Relaxed structures: Ta3Au

In Ta3Au, one Ta atom in 24 was replaced by Fe, Cu or Pt. All runs used one cell of 32 atoms, in which the atoms and the lattice relaxed.

Fe substituting for Ta in Ta3Au (Pm-3n), 1 in 24, spin-polarized, relaxed in r2SCAN:
{"group": "I-4m2", "cell": {"a": 10.397, "c": 10.372}, "sites": [["Au", "8i", 0, 0.2476, 0.3739], ["Au", "8i", 0, 0.2478, 0.8729], ["Fe", "2d", 0, 0.5, 0.75], ["Ta", "2a", 0, 0, 0], ["Ta", "2b", 0, 0, 0.5], ["Ta", "2c", 0, 0.5, 0.25], ["Ta", "4e", 0, 0, 0.2508], ["Ta", "4f", 0, 0.5, 0.5051], ["Ta", "16j", 0.125, 0.2529, 0.1241], ["Ta", "16j", 0.1252, 0.2538, 0.626]]}

Fe substituting for Ta in Ta3Au (Pm-3n), 1 in 24, spin-polarized, relaxed in PBEsol:
{"group": "I-4m2", "cell": {"a": 10.331, "c": 10.286}, "sites": [["Au", "8i", 0, 0.2478, 0.873], ["Au", "8i", 0, 0.248, 0.375], ["Fe", "2d", 0, 0.5, 0.75], ["Ta", "2a", 0, 0, 0], ["Ta", "2b", 0, 0, 0.5], ["Ta", "2c", 0, 0.5, 0.25], ["Ta", "4e", 0, 0, 0.251], ["Ta", "4f", 0, 0.5, 0.512], ["Ta", "16j", 0.1252, 0.2533, 0.1251], ["Ta", "16j", 0.1252, 0.2536, 0.6261]]}

Fe substituting for Ta in Ta3Au (Pm-3n), 1 in 24, spin-polarized, relaxed in r2SCAN+rVV10:
{"group": "I-4m2", "cell": {"a": 10.362, "c": 10.339}, "sites": [["Au", "8i", 0, 0.2477, 0.3741], ["Au", "8i", 0, 0.2478, 0.8729], ["Fe", "2d", 0, 0.5, 0.75], ["Ta", "2a", 0, 0, 0], ["Ta", "2b", 0, 0, 0.5], ["Ta", "2c", 0, 0.5, 0.25], ["Ta", "4e", 0, 0, 0.2509], ["Ta", "4f", 0, 0.5, 0.5054], ["Ta", "16j", 0.1251, 0.2528, 0.1241], ["Ta", "16j", 0.1251, 0.2537, 0.6262]]}

Fe substituting for Ta in Ta3Au (Pm-3n), 1 in 24, spin-polarized, relaxed in HSE06 (doubtful):
{"group": "I-4m2", "cell": {"a": 10.403, "c": 10.396}, "sites": [["Au", "8i", 0, 0.2469, 0.8728], ["Au", "8i", 0, 0.2476, 0.3732], ["Fe", "2d", 0, 0.5, 0.75], ["Ta", "2a", 0, 0, 0], ["Ta", "2b", 0, 0, 0.5], ["Ta", "2c", 0, 0.5, 0.25], ["Ta", "4e", 0, 0, 0.2506], ["Ta", "4f", 0, 0.5, 0.503], ["Ta", "16j", 0.1246, 0.253, 0.1232], ["Ta", "16j", 0.1256, 0.2535, 0.626]]}

Cu substituting for Ta in Ta3Au (Pm-3n), 1 in 24, relaxed in r2SCAN:
{"group": "I-4m2", "cell": {"a": 10.388, "c": 10.39}, "sites": [["Au", "8i", 0, 0.252, 0.8782], ["Au", "8i", 0, 0.2533, 0.3771], ["Cu", "2a", 0, 0, 0], ["Ta", "2b", 0, 0, 0.5], ["Ta", "2c", 0, 0.5, 0.25], ["Ta", "2d", 0, 0.5, 0.75], ["Ta", "4e", 0, 0, 0.25], ["Ta", "4f", 0, 0.5, 0.0012], ["Ta", "16j", 0.1248, 0.2465, 0.1241], ["Ta", "16j", 0.1252, 0.2469, 0.6269]]}

Cu substituting for Ta in Ta3Au (Pm-3n), 1 in 24, relaxed in PBEsol:
{"group": "I-4m2", "cell": {"a": 10.329, "c": 10.322}, "sites": [["Au", "8i", 0, 0.2469, 0.3735], ["Au", "8i", 0, 0.2486, 0.8718], ["Cu", "2d", 0, 0.5, 0.75], ["Ta", "2a", 0, 0, 0], ["Ta", "2b", 0, 0, 0.5], ["Ta", "2c", 0, 0.5, 0.25], ["Ta", "4e", 0, 0, 0.2508], ["Ta", "4f", 0, 0.5, 0.0001], ["Ta", "16j", 0.1249, 0.2532, 0.6258], ["Ta", "16j", 0.1252, 0.2528, 0.1235]]}

Cu substituting for Ta in Ta3Au (Pm-3n), 1 in 24, relaxed in r2SCAN+rVV10:
{"group": "I-4m2", "cell": {"a": 10.354, "c": 10.355}, "sites": [["Au", "8i", 0, 0.2517, 0.8782], ["Au", "8i", 0, 0.2531, 0.3769], ["Cu", "2a", 0, 0, 0], ["Ta", "2b", 0, 0, 0.5], ["Ta", "2c", 0, 0.5, 0.25], ["Ta", "2d", 0, 0.5, 0.75], ["Ta", "4e", 0, 0, 0.2499], ["Ta", "4f", 0, 0.5, 0.0012], ["Ta", "16j", 0.1248, 0.2466, 0.124], ["Ta", "16j", 0.1252, 0.2471, 0.6268]]}

Cu substituting for Ta in Ta3Au (Pm-3n), 1 in 24, relaxed in HSE06:
{"group": "I-4m2", "cell": {"a": 10.395, "c": 10.4}, "sites": [["Au", "8i", 0, 0.253, 0.8782], ["Au", "8i", 0, 0.2533, 0.3778], ["Cu", "2a", 0, 0, 0], ["Ta", "2b", 0, 0, 0.5], ["Ta", "2c", 0, 0.5, 0.25], ["Ta", "2d", 0, 0.5, 0.75], ["Ta", "4e", 0, 0, 0.2508], ["Ta", "4f", 0, 0.5, 0.0022], ["Ta", "16j", 0.1251, 0.2464, 0.1239], ["Ta", "16j", 0.1251, 0.2466, 0.628]]}

Pt substituting for Ta in Ta3Au (Pm-3n), 1 in 24, relaxed in r2SCAN:
{"group": "I-4m2", "cell": {"a": 10.394, "c": 10.412}, "sites": [["Au", "8i", 0, 0.2556, 0.377], ["Au", "8i", 0, 0.2582, 0.875], ["Pt", "2a", 0, 0, 0], ["Ta", "2b", 0, 0, 0.5], ["Ta", "2c", 0, 0.5, 0.25], ["Ta", "2d", 0, 0.5, 0.75], ["Ta", "4e", 0, 0, 0.2514], ["Ta", "4f", 0, 0.5, 0.0018], ["Ta", "16j", 0.1244, 0.2446, 0.1239], ["Ta", "16j", 0.126, 0.2442, 0.6256]]}

Pt substituting for Ta in Ta3Au (Pm-3n), 1 in 24, relaxed in PBEsol:
{"group": "I-4m2", "cell": {"a": 10.331, "c": 10.352}, "sites": [["Au", "8i", 0, 0.2554, 0.3766], ["Au", "8i", 0, 0.2575, 0.8752], ["Pt", "2a", 0, 0, 0], ["Ta", "2b", 0, 0, 0.5], ["Ta", "2c", 0, 0.5, 0.25], ["Ta", "2d", 0, 0.5, 0.75], ["Ta", "4e", 0, 0, 0.2519], ["Ta", "4f", 0, 0.5, 0.0015], ["Ta", "16j", 0.1244, 0.2446, 0.124], ["Ta", "16j", 0.1259, 0.2446, 0.6253]]}

Pt substituting for Ta in Ta3Au (Pm-3n), 1 in 24, relaxed in r2SCAN+rVV10:
{"group": "I-4m2", "cell": {"a": 10.358, "c": 10.378}, "sites": [["Au", "8i", 0, 0.2555, 0.377], ["Au", "8i", 0, 0.258, 0.8751], ["Pt", "2a", 0, 0, 0], ["Ta", "2b", 0, 0, 0.5], ["Ta", "2c", 0, 0.5, 0.25], ["Ta", "2d", 0, 0.5, 0.75], ["Ta", "4e", 0, 0, 0.2515], ["Ta", "4f", 0, 0.5, 0.0018], ["Ta", "16j", 0.1244, 0.2446, 0.1239], ["Ta", "16j", 0.126, 0.2443, 0.6256]]}

Pt substituting for Ta in Ta3Au (Pm-3n), 1 in 24, relaxed in HSE06:
{"group": "I-4m2", "cell": {"a": 10.398, "c": 10.412}, "sites": [["Au", "8i", 0, 0.2559, 0.378], ["Au", "8i", 0, 0.2591, 0.8753], ["Pt", "2a", 0, 0, 0], ["Ta", "2b", 0, 0, 0.5], ["Ta", "2c", 0, 0.5, 0.25], ["Ta", "2d", 0, 0.5, 0.75], ["Ta", "4e", 0, 0, 0.2517], ["Ta", "4f", 0, 0.5, 0.0026], ["Ta", "16j", 0.1243, 0.2438, 0.124], ["Ta", "16j", 0.1267, 0.2434, 0.6263]]}
